Relaxed structures: AgHV2O6

In AgHV2O6, every Ag atom was replaced by Na, K or Cu. Each began in the structure of AgHV2O6, and the atoms and the lattice relaxed within its symmetry.

KHV2O6 (R3), held on the lattice of AgHV2O6, relaxed in PBEsol (VASP):
{"group": "R3", "cell": {"a": 4.778, "c": 15.8}, "sites": [["H", "3a", 0, 0, 0.4268], ["K", "3a", 0, 0, 0.644], ["O", "9b", 0.0344, 0.3551, 0.0935], ["O", "9b", 0.0789, 0.7319, 0.8899], ["V", "3a", 0, 0, 0.1365], ["V", "3a", 0, 0, 0.8425]]}
